Crystal record: Cs2AuF4 (I4/mmm)

The starting structure is that of Cs2AgF4 (I4/mmm), with Ag replaced by Au.

How was it computed?
VASP relaxed the cell in PBEsol, with PBE PAW potentials (F, Cs_sv, Au), a 520 eV cutoff, Gaussian smearing of 0.1 eV. A copy was also relaxed with the machine-learned potential PET-MAD-S 1.6.

Computing times, on virtual CPUs of a shared server
Method | k-points | One run
PBEsol (VASP) | 8×8×8 | 3.9 min on 2 CPUs
PET-MAD-S 1.6 | n/a | under 1 s on 1 CPU
One run is the wall time to compute the 7-atom cell from scratch, at fixed geometry with those k-points, plus any analysis of its bands, orbitals and charges, which differs between methods.

A machine-learned potential finds that this structure, once disturbed, distorts and gains at least 19 meV per atom. The density of states is a broadened average over interpolated bands, and can be 20% or more from the value at the Fermi level itself.

Where are the atoms?
The crystal is tetragonal (I4/mmm). Its primitive cell in extended XYZ format, in Å:
7
Lattice="0 -4.6849 0 -4.6849 0 0 2.3424 2.3424 -6.8955" pbc="T T T"
F -2.342 0 0
F 0 -2.342 0
F 0 0 -2.071
F -2.342 -2.342 -4.824
Cs -2.342 -2.342 -1.902
Cs 0 0 -4.994
Au 0 0 0

What does the calculation predict?
Property | PBEsol | PET-MAD-S 1.6
Formation energy (eV/atom) | −1.953 | −2.153
Volume per atom (Å³) | 21.62 | 21.87
Density of states at E_F (states/eV per atom) | 0.36 | n/a

It has no band gap in PBEsol, and the states at the Fermi level are mainly Au d and F p.

What is known of its stability?
At 0 K, PET-MAD-S 1.6 finds almost no stiffness against one strain.